ZrFe6Si6 (P6/mmm)

ZrFe6Si6 was built from HfFe6Si6 (P6/mmm; itself made from HfFe6Ge6 by substitution) by replacing Hf by Zr.

GPAW relaxed the cell in PBE, with GPAW's PBE PAW data sets, plane waves to 550 eV, Gaussian smearing of 0.1 eV. That geometry also served for r2SCAN (VASP). A copy was also relaxed with the machine-learned potential PET-OMat-S.

Computing times, on virtual CPUs of a shared server
Method | k-points | One run
PBE (GPAW) | 7×7×4 | 2.5 min on 8 CPUs
r2SCAN (VASP) | 7×7×4 | not given
PET-OMat-S | n/a | under 1 s on 1 CPU
One run is the wall time to compute the 13-atom cell from scratch, at fixed geometry with those k-points, plus any analysis of its bands, orbitals and charges, which differs between methods.

The density of states is a broadened average over interpolated bands, and can be 20% or more from the value at the Fermi level itself. Bulk ZrFe6Si6 was computed with parallel spins. At its relaxed geometry under PBE, one antiparallel start ends about 20 meV per magnetic atom lower, so the moment, gap and stability given are not the ground state's.

{"space_group": "P6/mmm (No. 191)", "abc_angstrom": [4.901, 4.901, 7.778], "angles": [90, 90, 120], "sites": [["Si", "2e", 0, 0, 0.3463], ["Si", "2c", 0.3333, 0.6667, 0], ["Si", "2d", 0.3333, 0.6667, 0.5], ["Fe", "6i", 0, 0.5, 0.2504], ["Zr", "1a", 0, 0, 0]]}

Property | Method and value
Formation energy (eV/atom) | PBE gives −0.490, PET-OMat-S gives −0.499
Spin moment per atom (μB) | PBE gives 0.58, r2SCAN gives 0.95
Volume per atom (Å³) | PBE gives 12.44, PET-OMat-S gives 12.34
Bulk modulus (GPa) | PET-OMat-S gives 183
Density of states within 0.4 eV of E_F (states/eV per atom) | PBE gives 0.83, r2SCAN gives 0.52

It has no band gap in PBE, and the states at the Fermi level are mainly Fe d.

At 0 K, PET-OMat-S finds no imaginary vibration in a supercell of 52 atoms.